Relaxed structures: WMoSe4

A uniaxial stress strained WMoSe4 along [0001]. Positive strain is tensile. The atoms and the rest of the lattice relaxed, so that the only stress is the imposed one.

WMoSe4 (P-6m2), -0.75% uniaxial strain along [0001], relaxed in PBE+D3(BJ) (VASP):
{"group": "P-6m2", "cell": {"a": 3.281, "c": 12.663}, "sites": [["Mo", "1a", 0, 0, 0], ["Se", "2g", 0, 0, 0.3669], ["Se", "2h", "1/3", "2/3", 0.1321], ["W", "1d", "1/3", "2/3", 0.5]]}

WMoSe4 (P-6m2), -1.5% uniaxial strain along [0001], relaxed in PBE+D3(BJ) (VASP):
{"group": "P-6m2", "cell": {"a": 3.283, "c": 12.567}, "sites": [["Mo", "1a", 0, 0, 0], ["Se", "2g", 0, 0, 0.3661], ["Se", "2h", "1/3", "2/3", 0.1329], ["W", "1d", "1/3", "2/3", 0.5]]}

WMoSe4 (P-6m2), -2.25% uniaxial strain along [0001], relaxed in PBE+D3(BJ) (VASP):
{"group": "P-6m2", "cell": {"a": 3.285, "c": 12.472}, "sites": [["Mo", "1a", 0, 0, 0], ["Se", "2g", 0, 0, 0.3653], ["Se", "2h", "1/3", "2/3", 0.1337], ["W", "1d", "1/3", "2/3", 0.5]]}

WMoSe4 (P-6m2), -2.25% uniaxial strain along [0001], other dimensions held, relaxed in PBE+D3(BJ) (VASP):
{"group": "P-6m2", "cell": {"a": 3.279, "c": 12.472}, "sites": [["Mo", "1a", 0, 0, 0], ["Se", "2g", 0, 0, 0.3651], ["Se", "2h", "1/3", "2/3", 0.1338], ["W", "1d", "1/3", "2/3", 0.5]]}
